Relaxed structures: PtCu2Al2

One point defect at a time was put into PtCu2Al2: Cu-on-Al antisite (9-fold site); Al vacancy (8-fold site); Pt vacancy. The perfect cell has 30 atoms. Its lattice was held, and the atoms relaxed.

PtCu2Al2 (P3m1), relaxed in PBEsol:
{"group": "P3m1", "cell": {"a": 4.054, "c": 5.1}, "sites": [["Al", "1b", "1/3", "2/3", 0.8433], ["Al", "1c", "2/3", "1/3", 0.4164], ["Cu", "1a", 0, 0, 0.1529], ["Cu", "1c", "2/3", "1/3", 0.9383], ["Pt", "1a", 0, 0, 0.6491]]}

A neutral Cu-on-Al antisite (9-fold site) in PtCu2Al2 (P3m1), 30-atom cell, relaxed in r2SCAN:
{"group": "P31m", "cell": {"a": 7.042, "c": 10.24}, "sites": [["Al", "1a", 0, 0, 0.4382], ["Al", "2b", "1/3", "2/3", 0.3978], ["Al", "2b", "1/3", "2/3", 0.9185], ["Al", "3c", 0, 0.3363, 0.7059], ["Al", "3c", 0, 0.348, 0.2035], ["Cu", "1a", 0, 0, 0.1322], ["Cu", "3c", 0, 0.292, 0.9627], ["Cu", "3c", 0, 0.3404, 0.4641], ["Cu", "3c", 0, 0.6452, 0.0656], ["Cu", "3c", 0, 0.67, 0.5676], ["Pt", "3c", 0, 0.6656, 0.8148], ["Pt", "3c", 0, 0.6804, 0.3149]]}

A neutral Cu-on-Al antisite (9-fold site) in PtCu2Al2 (P3m1), 30-atom cell, relaxed in PBEsol:
{"group": "P31m", "cell": {"a": 7.021, "c": 10.2}, "sites": [["Al", "1a", 0, 0, 0.4493], ["Al", "2b", "1/3", "2/3", 0.3996], ["Al", "2b", "1/3", "2/3", 0.9246], ["Al", "3c", 0, 0.332, 0.704], ["Al", "3c", 0, 0.3505, 0.2012], ["Cu", "1a", 0, 0, 0.1354], ["Cu", "3c", 0, 0.2853, 0.9602], ["Cu", "3c", 0, 0.3401, 0.4616], ["Cu", "3c", 0, 0.6462, 0.0654], ["Cu", "3c", 0, 0.6662, 0.5673], ["Pt", "3c", 0, 0.6611, 0.8146], ["Pt", "3c", 0, 0.6838, 0.3147]]}

A neutral Al vacancy (8-fold site) in PtCu2Al2 (P3m1), 30-atom cell, relaxed in r2SCAN:
{"group": "P31m", "cell": {"a": 7.042, "c": 10.24}, "sites": [["Al", "1a", 0, 0, 0.211], ["Al", "2b", "1/3", "2/3", 0.2005], ["Al", "2b", "1/3", "2/3", 0.7005], ["Al", "3c", 0, 0.6655, 0.8995], ["Al", "3c", 0, 0.6986, 0.4248], ["Cu", "1a", 0, 0, 0.6878], ["Cu", "1a", 0, 0, 0.963], ["Cu", "2b", "1/3", "2/3", 0.4593], ["Cu", "2b", "1/3", "2/3", 0.9626], ["Cu", "3c", 0, 0.3318, 0.0688], ["Cu", "3c", 0, 0.3359, 0.5684], ["Pt", "3c", 0, 0.3333, 0.8152], ["Pt", "3c", 0, 0.3406, 0.3178]]}

A neutral Al vacancy (8-fold site) in PtCu2Al2 (P3m1), 30-atom cell, relaxed in PBEsol:
{"group": "P31m", "cell": {"a": 7.021, "c": 10.2}, "sites": [["Al", "1a", 0, 0, 0.21], ["Al", "2b", "1/3", "2/3", 0.1988], ["Al", "2b", "1/3", "2/3", 0.6984], ["Al", "3c", 0, 0.6653, 0.9018], ["Al", "3c", 0, 0.7066, 0.435], ["Cu", "1a", 0, 0, 0.6785], ["Cu", "1a", 0, 0, 0.9602], ["Cu", "2b", "1/3", "2/3", 0.4559], ["Cu", "2b", "1/3", "2/3", 0.9602], ["Cu", "3c", 0, 0.3318, 0.0682], ["Cu", "3c", 0, 0.3399, 0.5683], ["Pt", "3c", 0, 0.3321, 0.8148], ["Pt", "3c", 0, 0.3414, 0.3173]]}

A neutral Pt vacancy in PtCu2Al2 (P3m1), 30-atom cell, relaxed in r2SCAN:
{"group": "P31m", "cell": {"a": 7.042, "c": 10.24}, "sites": [["Al", "3c", 0, 0.3131, 0.917], ["Al", "3c", 0, 0.3355, 0.415], ["Al", "3c", 0, 0.6508, 0.7116], ["Al", "3c", 0, 0.6719, 0.2096], ["Cu", "1a", 0, 0, 0.0617], ["Cu", "1a", 0, 0, 0.5852], ["Cu", "2b", "1/3", "2/3", 0.0787], ["Cu", "2b", "1/3", "2/3", 0.5761], ["Cu", "3c", 0, 0.6564, 0.97], ["Cu", "3c", 0, 0.6716, 0.4737], ["Pt", "1a", 0, 0, 0.3234], ["Pt", "2b", "1/3", "2/3", 0.3253], ["Pt", "2b", "1/3", "2/3", 0.8271]]}

A neutral Pt vacancy in PtCu2Al2 (P3m1), 30-atom cell, relaxed in PBEsol:
{"group": "P31m", "cell": {"a": 7.021, "c": 10.2}, "sites": [["Al", "3c", 0, 0.3072, 0.914], ["Al", "3c", 0, 0.3357, 0.4206], ["Al", "3c", 0, 0.6551, 0.7102], ["Al", "3c", 0, 0.6721, 0.2085], ["Cu", "1a", 0, 0, 0.0627], ["Cu", "1a", 0, 0, 0.5877], ["Cu", "2b", "1/3", "2/3", 0.079], ["Cu", "2b", "1/3", "2/3", 0.5766], ["Cu", "3c", 0, 0.6519, 0.9692], ["Cu", "3c", 0, 0.6715, 0.472], ["Pt", "1a", 0, 0, 0.3246], ["Pt", "2b", "1/3", "2/3", 0.3256], ["Pt", "2b", "1/3", "2/3", 0.8271]]}
